LuScN2 (R3m)

This crystal was derived from YScN2 (R3m; itself made from ScN by substitution) by replacing Y by Lu.

How was it computed?
r2SCAN: meta-GGA DFT (our DFT code), gave the structure
HSE06: hybrid DFT (our DFT code), at the r2SCAN geometry
PBEsol: plane-wave DFT (our DFT code), relaxed for itself

Computing times, on virtual CPUs of a shared AMD EPYC server
Method | k-points | One run
r2SCAN (our DFT code) | 11×11×11 | 3.4 min on 4 CPUs
r2SCAN (VASP) | 11×11×11 | not given
PBEsol (our DFT code) | 11×11×11 | 4.2 min on 2 CPUs
r2SCAN+D3(BJ) (our DFT code) | 11×11×11 | 3.4 min on 2 CPUs
HSE06 (our DFT code) | 6×6×6 | 2.2 min on 8 CPUs
HSE03 (our DFT code) | 6×6×6 | 2.2 min on 8 CPUs
One run is the wall time to compute the 16-atom cell from scratch, at fixed geometry with those k-points, plus any analysis of its bands, orbitals and charges, which differs between methods.

The density of states is a broadened average over interpolated bands, and can be 20% or more from the value at the Fermi level itself.

Where are the atoms?
The crystal is trigonal (R3m). Its primitive cell in POSCAR format:
LuScN2
1.0
1.6339 2.83 0
-1.6339 2.83 0
0 -1.8867 21.3256
N Sc Lu
8 4 4
Direct
0.6893 0.6893 0.068
0.0629 0.0629 0.1886
0.4364 0.4364 0.3091
0.8099 0.8099 0.4298
0.1864 0.1864 0.5591
0.5629 0.5629 0.6886
0.9393 0.9393 0.818
0.3129 0.3129 0.9388
0.3762 0.3762 0.1285
0.7496 0.7496 0.2489
0.1231 0.1231 0.3692
0.6261 0.6261 0.8784
0.0011 0.0011 0.0034
0.4981 0.4981 0.4942
0.8746 0.8746 0.6238
0.2512 0.2512 0.7535

What does the calculation predict?
Method | Band gap (eV) | Formation energy (eV/atom) | Volume per atom (Å³) | Density of states within 0.4 eV of E_F (states/eV per atom)
r2SCAN | 0.19 | −2.117 | 12.33 | n/a
HSE06 | 0.82 | n/a | n/a | n/a
PBEsol | 0.00 | −1.982 | 12.06 | 0.06

What is known of its stability?
At 0 K, the machine-learned potential PET-MAD-S 1.6 finds no imaginary vibration in a supercell of 64 atoms.